Crystal record: MnFeNi4Si2 (P4/mmm)

This crystal was modelled from MnFePt4Ga2 (P4/mmm) by replacing Pt by Ni, then replacing Ga by Si.

Our DFT code relaxed the cell in PBEsol, with our DFT code's soft PAW datasets, plane waves to 420 eV, Gaussian smearing of 0.1 eV. That geometry also served for the hybrid HSE06 (our DFT code). A copy was also relaxed with the machine-learned potential MACE-MPA-0.

Computing times, on virtual CPUs of a shared AMD EPYC server
Method | k-points | One run
PBEsol (our DFT code) | 10×10×5 | 80 s on 1 CPU
mBEEF (VASP) | 10×10×5 | not given
r2SCAN (our DFT code) | 10×10×5 | 75 s on 1 CPU
HSE06 (our DFT code) | 10×10×5 | 2.7 min on 12 CPUs
HSEsol (our DFT code) | 10×10×5 | 95 s on 12 CPUs
MACE-MPA-0 | n/a | under 1 s on 1 CPU
PBEsol+DMFT (w2dynamics) | 10×10×6 | not given
One run is the wall time to compute the 8-atom cell from scratch, at fixed geometry with those k-points, plus any analysis of its bands, orbitals and charges, which differs between methods. DMFT's k-points and times are for primitive cells, which can have fewer atoms, and one run covers its bands and all the iterations of its loop.

The formation energy's elemental references include antiferromagnetic fcc Mn. HSE06 tends to make a metal's bands too wide and its moments too large, so a GGA is often nearer to measurement. The density of states is a broadened average over interpolated bands, and can be 20% or more from the value at the Fermi level itself. Bulk MnFeNi4Si2 (MnFeNi4Si2) was computed with parallel spins. At its relaxed geometry under PBEsol, the lower of two antiparallel starts ends about 80 meV per magnetic atom higher, and no other order was tried.

{"space_group": "P4/mmm (No. 123)", "abc_angstrom": [3.575, 3.575, 6.792], "angles": [90, 90, 90], "sites": [["Mn", "1a", 0, 0, 0], ["Fe", "1d", 0.5, 0.5, 0.5], ["Si", "1b", 0, 0, 0.5], ["Si", "1c", 0.5, 0.5, 0], ["Ni", "4i", 0, 0.5, 0.2525]]}

Property | PBEsol | HSE06 | MACE-MPA-0
Formation energy (eV/atom) | −0.375 | n/a | −0.362
Spin moment per atom (μB) | 0.81 | 1.11 | n/a
Volume per atom (Å³) | 10.85 | n/a | 11.20
Bulk modulus (GPa) | n/a | n/a | 183
Density of states within 0.4 eV of E_F (states/eV per atom) | 0.81 | 0.18 | n/a

It has no band gap in PBEsol, and the states at the Fermi level are mainly Ni d and Fe d. It has none in HSE06 or HSEsol either. Dynamical mean-field theory (PBEsol+DMFT in w2dynamics; U = 6.6 eV and J = 0.82 eV on Fe d; U = 6 eV and J = 0.76 eV on Mn d; U = 8.5 eV and J = 0.93 eV on Ni d) describes the paramagnet at 600 K. Such results depend on U and J. The paramagnet is a bad metal, in which d electrons of Mn and Fe scatter too strongly to form quasiparticles, so it has no mass enhancement. It has unscreened d moments of up to 3.0 μB.

At 0 K, MACE-MPA-0 finds no imaginary vibration in a supercell of 32 atoms.